Crystal record: DyNi2As4 (Fddd)

The starting structure is that of SrNi2P4 (Fddd), with Sr replaced by Dy, and P replaced by As.

Method
VASP relaxed the atoms and the lattice in PBE, with PBE PAW potentials (Ni_pv, As, Dy_3), a 520 eV cutoff, Gaussian smearing of 0.1 eV and 6×6×6 k-points along the computed cell's own vectors. The spins are collinear and spin–orbit coupling is left out, so no moment has an orbital part. An atom's moment is the part within a sphere round it, so the atoms' moments needn't add up to the cell's.

Computing times, on virtual CPUs of a shared Intel Xeon server
Method | k-points | Work | Runs | Total CPU time
PBE (VASP) | 6×6×6 | 1 cell of 14 atoms, relaxed | 6 | 4.7 h
A total includes any relaxation, mostly from another method's geometry, and further runs for band edges, spin states, other properties or references, whose cells and meshes can differ.

A machine-learned potential finds that the relaxed structure, once disturbed, distorts and gains about 38 meV per atom or more. The 4f electrons of Dy are frozen in the core, as in Dy³⁺, so no computed moment includes theirs. By Hund's rules the free ion has 10 μB, from spin and orbit together, and a crystal's field can lower that. The PBE formation energy is against the pure elements, each relaxed by the same method, and has no fitted corrections. In a test on known compounds, such values lay typically 0.05 eV per atom from measured enthalpies, and over 0.18 in one case of ten. It doesn't show whether the crystal is stable against other compounds.

Results
Property | Method and value
Net spin moment of the 14-atom cell, without the 4f electrons of Dy | PBE gives 0.00 μB
Formation energy | PBE gives −0.351 eV/atom
Volume | PBE gives 19.41 Å³ per atom

In PBE the state given has no atom with a moment of 0.1 μB or more, and no gap or one of under 0.1 eV. Its spins started with sizes of 1.5 μB on Ni. The crystal was first relaxed from a start with parallel spins, and two other patterns of signs were then tried at that geometry. Both ended with much the same moments as the first. An order that wasn't tried may lie lower. The relaxation kept the symmetry of the atoms and their starting spins. Any distortions of under 0.02 Å were then averaged out.

Structure
The crystal is orthorhombic (Fddd). Its 14-atom cell in JSON:
{"lattice_angstrom": [[5.587, 0.0, 0.0], [-2.7935, -4.4993, 0.0], [-2.7935, 0.0, -10.8104]], "species": ["Ni", "Ni", "Ni", "Ni", "As", "As", "As", "As", "As", "As", "As", "As", "Dy", "Dy"], "fractional": [[0.3645, 0.0, 0.729], [0.6355, 0.0, 0.271], [0.3855, 0.5, 0.771], [0.1145, 0.5, 0.229], [0.2077, 0.6599, 0.8898], [0.6579, 0.3401, 0.1102], [0.4522, 0.6599, 0.1102], [0.6822, 0.3401, 0.8898], [0.5423, 0.8401, 0.6102], [0.0921, 0.1599, 0.3898], [0.2978, 0.8401, 0.3898], [0.0678, 0.1599, 0.6102], [0.0, 0.0, 0.0], [0.75, 0.5, 0.5]]}

Spin moments in μB, without the 4f electrons of Dy, in the same order of atoms:
PBE: 0.00 0.00 0.00 0.00 0.00 0.00 0.00 0.00 0.00 0.00 0.00 0.00 0.00 0.00